Relaxed structures: Sc5Ru4Rh

Films of Sc5Ru4Rh with (110) faces were cut to different thicknesses. Each has the bulk's composition, and bare surfaces. The in-plane lattice was held at the bulk's, and all atoms relaxed.

Sc5Ru4Rh (P4/mmm), relaxed in PBEsol:
{"group": "P4/mmm", "cell": {"a": 3.166, "c": 15.878}, "sites": [["Rh", "1d", 0.5, 0.5, 0.5], ["Ru", "2h", 0.5, 0.5, 0.0999], ["Ru", "2h", 0.5, 0.5, 0.3003], ["Sc", "1a", 0, 0, 0], ["Sc", "2g", 0, 0, 0.1996], ["Sc", "2g", 0, 0, 0.3972]]}

The (110) surface of Sc5Ru4Rh (P4/mmm), 4.5 Å film, relaxed in r2SCAN:
20
Lattice="16.0073 0 0 0 4.5162 0 0 0 15.2393" pbc="T T F"
Sc 0 2.258 5.9
Sc 3.413 2.258 6.454
Sc 6.437 2.258 6.457
Sc 9.57 2.258 6.457
Sc 12.594 2.258 6.454
Ru 4.886 0 6.645
Rh 8.004 0 6.632
Ru 11.122 0 6.645
Ru 1.282 0 7.114
Ru 14.726 0 7.114
Ru 1.282 2.258 8.125
Ru 14.726 2.258 8.125
Ru 4.886 2.258 8.594
Rh 8.004 2.258 8.608
Ru 11.122 2.258 8.594
Sc 3.413 0 8.785
Sc 6.437 0 8.782
Sc 9.57 0 8.782
Sc 12.594 0 8.785
Sc 0 0 9.339

The (110) surface of Sc5Ru4Rh (P4/mmm), 4.5 Å film, relaxed in PBEsol:
20
Lattice="15.8781 0 0 0 4.478 0 0 0 15.2393" pbc="T T F"
Sc 0 2.239 5.915
Sc 3.358 2.239 6.444
Sc 12.52 2.239 6.444
Sc 6.375 2.239 6.46
Sc 9.503 2.239 6.46
Ru 4.825 0 6.671
Rh 7.939 0 6.651
Ru 11.053 0 6.671
Ru 1.273 0 7.074
Ru 14.605 0 7.074
Ru 1.273 2.239 8.165
Ru 14.605 2.239 8.165
Ru 4.825 2.239 8.568
Rh 7.939 2.239 8.588
Ru 11.053 2.239 8.568
Sc 3.358 0 8.795
Sc 6.375 0 8.779
Sc 9.503 0 8.779
Sc 12.52 0 8.795
Sc 0 0 9.324

The (110) surface of Sc5Ru4Rh (P4/mmm), 6.7 Å film, relaxed in r2SCAN:
30
Lattice="16.0073 0 0 0 4.5162 0 0 0 17.4786" pbc="T T F"
Sc 0 2.258 6.511
Sc 3.188 2.258 6.52
Sc 6.381 2.258 6.474
Sc 9.626 2.258 6.474
Sc 12.819 2.258 6.52
Ru 1.595 0 6.558
Ru 4.79 0 6.555
Rh 8.004 0 6.599
Ru 11.217 0 6.555
Ru 14.412 0 6.558
Sc 0 0 8.739
Sc 3.209 0 8.739
Sc 6.389 0 8.739
Sc 9.618 0 8.739
Sc 12.798 0 8.739
Ru 1.602 2.258 8.739
Ru 4.834 2.258 8.739
Rh 8.004 2.258 8.739
Ru 11.174 2.258 8.739
Ru 14.405 2.258 8.739
Ru 1.595 0 10.92
Ru 4.79 0 10.923
Rh 8.004 0 10.88
Ru 11.217 0 10.923
Ru 14.412 0 10.92
Sc 0 2.258 10.968
Sc 3.188 2.258 10.958
Sc 6.381 2.258 11.005
Sc 9.626 2.258 11.005
Sc 12.819 2.258 10.958

The (110) surface of Sc5Ru4Rh (P4/mmm), 6.7 Å film, relaxed in PBEsol:
30
Lattice="15.8781 0 0 0 4.478 0 0 0 17.4786" pbc="T T F"
Sc 0 2.239 6.508
Sc 3.158 2.239 6.519
Sc 6.322 2.239 6.482
Sc 9.556 2.239 6.482
Sc 12.72 2.239 6.519
Ru 1.581 0 6.598
Ru 4.745 0 6.592
Rh 7.939 0 6.619
Ru 11.133 0 6.592
Ru 14.297 0 6.598
Sc 0 0 8.739
Sc 3.185 0 8.739
Sc 6.341 0 8.739
Sc 9.538 0 8.739
Sc 12.693 0 8.739
Ru 1.588 2.239 8.739
Ru 4.794 2.239 8.739
Rh 7.939 2.239 8.739
Ru 11.084 2.239 8.739
Ru 14.29 2.239 8.739
Ru 1.581 0 10.881
Ru 4.745 0 10.886
Rh 7.939 0 10.86
Ru 11.133 0 10.886
Ru 14.297 0 10.881
Sc 0 2.239 10.97
Sc 3.158 2.239 10.959
Sc 6.322 2.239 10.996
Sc 9.556 2.239 10.996
Sc 12.72 2.239 10.959

The (110) surface of Sc5Ru4Rh (P4/mmm), 9.0 Å film, relaxed in r2SCAN:
40
Lattice="16.0073 0 0 0 4.5162 0 0 0 19.7178" pbc="T T F"
Ru 1.59 0 6.54
Ru 4.778 0 6.534
Ru 11.23 0 6.534
Ru 14.418 0 6.54
Sc 0 2.258 6.542
Sc 3.19 2.258 6.538
Sc 6.379 2.258 6.483
Sc 9.628 2.258 6.483
Sc 12.818 2.258 6.538
Rh 8.004 0 6.604
Sc 0 0 8.738
Sc 3.205 0 8.736
Sc 6.375 0 8.724
Sc 9.632 0 8.724
Sc 12.802 0 8.736
Ru 1.603 2.258 8.72
Ru 4.824 2.258 8.71
Rh 8.004 2.258 8.699
Ru 11.183 2.258 8.71
Ru 14.404 2.258 8.72
Ru 1.603 0 10.997
Ru 4.824 0 11.008
Rh 8.004 0 11.019
Ru 11.183 0 11.008
Ru 14.404 0 10.997
Sc 0 2.258 10.98
Sc 3.205 2.258 10.982
Sc 6.375 2.258 10.994
Sc 9.632 2.258 10.994
Sc 12.802 2.258 10.982
Rh 8.004 2.258 13.114
Sc 0 0 13.176
Sc 3.19 0 13.179
Sc 6.379 0 13.234
Sc 9.628 0 13.234
Sc 12.818 0 13.179
Ru 1.59 2.258 13.177
Ru 4.778 2.258 13.184
Ru 11.23 2.258 13.184
Ru 14.418 2.258 13.177

The (110) surface of Sc5Ru4Rh (P4/mmm), 9.0 Å film, relaxed in PBEsol:
40
Lattice="15.8781 0 0 0 4.478 0 0 0 19.7178" pbc="T T F"
Sc 0 2.239 6.548
Sc 3.159 2.239 6.547
Sc 6.322 2.239 6.498
Sc 9.556 2.239 6.498
Sc 12.719 2.239 6.547
Ru 1.576 0 6.591
Ru 4.731 0 6.583
Rh 7.939 0 6.634
Ru 11.147 0 6.583
Ru 14.302 0 6.591
Sc 3.179 0 8.75
Sc 6.325 0 8.736
Sc 9.553 0 8.736
Sc 12.699 0 8.75
Ru 1.589 2.239 8.72
Ru 4.784 2.239 8.712
Rh 7.939 2.239 8.702
Ru 11.094 2.239 8.712
Ru 14.289 2.239 8.72
Sc 0 0 8.752
Ru 1.589 0 10.997
Ru 4.784 0 11.006
Rh 7.939 0 11.016
Ru 11.094 0 11.006
Ru 14.289 0 10.997
Sc 0 2.239 10.966
Sc 3.179 2.239 10.968
Sc 6.325 2.239 10.982
Sc 9.553 2.239 10.982
Sc 12.699 2.239 10.968
Ru 1.576 2.239 13.126
Ru 4.731 2.239 13.134
Rh 7.939 2.239 13.084
Ru 11.147 2.239 13.134
Ru 14.302 2.239 13.126
Sc 0 0 13.17
Sc 3.159 0 13.171
Sc 6.322 0 13.22
Sc 9.556 0 13.22
Sc 12.719 0 13.171
